SnCu5O6 (P3m1)

This crystal was modelled from MgZn5O6 (P3m1; itself made from ZnO by substitution) by replacing Zn by Cu, then replacing Mg by Sn.

How was it computed?
The geometry is from PBE (VASP, 520 eV cutoff) under symmetry constraints. Single-point runs followed with PBE+U (GPAW; U = 5.0 eV on Cu 3d). Values from the machine-learned potential MACE-MPA-0 follow a separate relaxation.

Computing times, on virtual CPUs of a shared server
Method | k-points | One run
PBE (VASP) | 11×11×2 | not given
PBE+U (GPAW) | 11×11×2 | 5.3 min on 4 CPUs
r2SCAN (VASP) | 11×11×2 | not given
MACE-MPA-0 | n/a | under 1 s on 1 CPU
One run is the wall time to compute the 12-atom cell from scratch, at fixed geometry with those k-points, plus any analysis of its bands, orbitals and charges, which differs between methods.

A machine-learned potential finds that this structure, once disturbed, distorts and gains at least 55 meV per atom. The density of states is a broadened average over interpolated bands, and can be 20% or more from the value at the Fermi level itself. The k-mesh alone can make changes of about 3% in the density of states, so its trend here is hardly resolved.

Where are the atoms?
The crystal is trigonal (P3m1). Its primitive cell in extended XYZ format, in Å:
12
Lattice="3.2757 0 0 -1.6379 2.8369 0 0 0 16.3728" pbc="T T T"
O 1.638 0.946 4.531
O 0 1.891 1.936
O 1.638 0.946 10.462
O 0 1.891 7.681
O 1.638 0.946 15.637
O 0 1.891 13.036
Sn 0 1.891 5.616
Cu 1.638 0.946 2.282
Cu 0 1.891 16.23
Cu 1.638 0.946 8.551
Cu 1.638 0.946 13.663
Cu 0 1.891 11.066

What does the calculation predict?
Formation energy (eV/atom): PBE gives −0.504, MACE-MPA-0 gives −0.663
Volume per atom (Å³): PBE gives 12.68, MACE-MPA-0 gives 13.13
Density of states within 0.4 eV of E_F (states/eV per atom): PBE gives 0.98, PBE+U gives 0.87

It has no band gap in PBE, and the states at the Fermi level are mainly Cu d and O p. In GPAW, PBE gives a formation energy of −0.458 eV/atom.

What is known of its stability?
At 0 K, MACE-MPA-0 finds it unstable, with imaginary vibration in a supercell of 48 atoms (down to 69i cm⁻¹).